Relaxed structures: NaBr

Hydrostatic pressure was applied to NaBr. The atoms and the lattice relaxed at each pressure.

NaBr (Fm-3m), at 2 GPa, relaxed in PBE+D4 (CP2K):
{"group": "Fm-3m", "cell": {"a": 5.804}, "sites": [["Br", "4b", 0, 0, 0.5], ["Na", "4a", 0, 0, 0]]}

NaBr (Fm-3m), at 4 GPa, relaxed in PBEsol (VASP):
{"group": "Fm-3m", "cell": {"a": 5.661}, "sites": [["Br", "4b", 0, 0, 0.5], ["Na", "4a", 0, 0, 0]]}

NaBr (Fm-3m), at 4 GPa, relaxed in PBE+D4 (CP2K):
{"group": "Fm-3m", "cell": {"a": 5.694}, "sites": [["Br", "4b", 0, 0, 0.5], ["Na", "4a", 0, 0, 0]]}

NaBr (Fm-3m), at 6 GPa, relaxed in PBEsol (VASP):
{"group": "Fm-3m", "cell": {"a": 5.575}, "sites": [["Br", "4b", 0, 0, 0.5], ["Na", "4a", 0, 0, 0]]}

NaBr (Fm-3m), at 6 GPa, relaxed in PBE+D4 (CP2K):
{"group": "Fm-3m", "cell": {"a": 5.606}, "sites": [["Br", "4b", 0, 0, 0.5], ["Na", "4a", 0, 0, 0]]}
